Relaxed structures: Cd4SSe3

In Cd4SSe3, one Cd atom in 16 (site 2 of 4) was replaced by Zn, Ga or Bi. All runs used one cell of 32 atoms, in which the atoms and the lattice relaxed.

Cd4SSe3 (R3m), relaxed in PBEsol (VASP):
{"group": "R3m", "cell": {"a": 4.26, "c": 41.767}, "sites": [["Cd", "3a", 0, 0, 0.0008], ["Cd", "3a", 0, 0, 0.2491], ["Cd", "3a", 0, 0, 0.4975], ["Cd", "3a", 0, 0, 0.7525], ["S", "3a", 0, 0, 0.4369], ["Se", "3a", 0, 0, 0.1861], ["Se", "3a", 0, 0, 0.6893], ["Se", "3a", 0, 0, 0.9377]]}

Zn substituting for Cd (site 2 of 4) in Cd4SSe3 (R3m), 1 in 16, relaxed in PBEsol (VASP):
{"group": "R3m", "cell": {"a": 8.473, "c": 41.628}, "sites": [["Cd", "3a", 0, 0, 0.5023], ["Cd", "3a", 0, 0, 0.7517], ["Cd", "3a", 0, 0, 0.9994], ["Cd", "9b", 0.0042, 0.5021, 0.9983], ["Cd", "9b", 0.1669, 0.3338, 0.5807], ["Cd", "9b", 0.1672, 0.3344, 0.0841], ["Cd", "9b", 0.1682, 0.3364, 0.8371], ["S", "3a", 0, 0, 0.5628], ["S", "9b", 0.1755, 0.351, 0.8979], ["Se", "3a", 0, 0, 0.0623], ["Se", "3a", 0, 0, 0.3068], ["Se", "3a", 0, 0, 0.8153], ["Se", "9b", 0.0006, 0.5003, 0.8138], ["Se", "9b", 0.1669, 0.3338, 0.6438], ["Se", "9b", 0.1669, 0.3339, 0.395], ["Zn", "3a", 0, 0, 0.2473]]}

Ga substituting for Cd (site 2 of 4) in Cd4SSe3 (R3m), 1 in 16, relaxed in PBEsol (VASP):
{"group": "R3m", "cell": {"a": 8.517, "c": 41.654}, "sites": [["Cd", "3a", 0, 0, 0.5003], ["Cd", "3a", 0, 0, 0.7482], ["Cd", "3a", 0, 0, 0.9978], ["Cd", "9b", 0.0002, 0.5001, 0.5014], ["Cd", "9b", 0.0012, 0.5006, 0.7494], ["Cd", "9b", 0.0034, 0.5017, 0.9969], ["Cd", "9b", 0.1672, 0.3344, 0.5861], ["Ga", "3a", 0, 0, 0.2525], ["S", "3a", 0, 0, 0.9372], ["S", "9b", 0.0186, 0.5093, 0.9355], ["Se", "3a", 0, 0, 0.1926], ["Se", "3a", 0, 0, 0.4374], ["Se", "3a", 0, 0, 0.6844], ["Se", "9b", 0.0007, 0.5003, 0.4381], ["Se", "9b", 0.0014, 0.5007, 0.1895], ["Se", "9b", 0.1667, 0.3334, 0.0195]]}

Bi substituting for Cd (site 2 of 4) in Cd4SSe3 (R3m), 1 in 16, relaxed in PBEsol (VASP):
{"group": "R3m", "cell": {"a": 8.601, "c": 41.691}, "sites": [["Bi", "3a", 0, 0, 0.2343], ["Cd", "3a", 0, 0, 0.0003], ["Cd", "3a", 0, 0, 0.5031], ["Cd", "3a", 0, 0, 0.7479], ["Cd", "9b", 0, 0.5, 0.7516], ["Cd", "9b", 0.006, 0.503, 0.5013], ["Cd", "9b", 0.0063, 0.5031, 0.2505], ["Cd", "9b", 0.0102, 0.5051, 0.9995], ["S", "3a", 0, 0, 0.5643], ["S", "9b", 0.0318, 0.5159, 0.5623], ["Se", "3a", 0, 0, 0.0637], ["Se", "3a", 0, 0, 0.3066], ["Se", "3a", 0, 0, 0.8113], ["Se", "9b", 0.0014, 0.5007, 0.3131], ["Se", "9b", 0.0043, 0.5022, 0.0627], ["Se", "9b", 0.1669, 0.3339, 0.1485]]}
